Crystal record: ZrTaSi2 (P21/m)

ZrTaSi2 was derived from ZrTiSi2 (P21/m; itself made from TiSi by substitution) by replacing Ti by Ta.

How was it computed?
PBEsol: plane-wave DFT (our DFT code), gave the structure
PET-OMat-S: machine-learned potential, relaxed for itself

Computing times, on virtual CPUs of a shared Intel Xeon (Granite Rapids) server
Method | k-points | One run
PBEsol (our DFT code) | 7×10×6 | 1.7 min on 1 CPU
LAK (VASP) | 7×10×6 | not given
PET-OMat-S | n/a | under 1 s on 1 CPU
One run is the wall time to compute the 8-atom cell from scratch, at fixed geometry with those k-points, plus any analysis of its bands, orbitals and charges, which differs between methods.

The density of states is a broadened average over interpolated bands, and can be 20% or more from the value at the Fermi level itself.

Where are the atoms?
The crystal is monoclinic, P21/m (No. 11), with a = 5.131 Å, b = 3.760 Å, c = 6.651 Å, β = 91.4°. Its sites are Si 2e (0.136, 3/4, 0.547), 2e (0.357, 3/4, 0.040); Ta 2e (0.126, 1/4, 0.826); Zr 2e (0.371, 1/4, 0.323).

What does the calculation predict?
Property | PBEsol | PET-OMat-S
Formation energy (eV/atom) | −0.740 | −0.682
Volume per atom (Å³) | 16.04 | 16.44
Bulk modulus (GPa) | n/a | 167
Density of states at E_F (states/eV per atom) | 0.44 | n/a

It has no band gap in PBEsol, and the states at the Fermi level are mainly Ta d and Zr d.

What is known of its stability?
At 0 K, PET-OMat-S finds no imaginary vibration in a supercell of 64 atoms.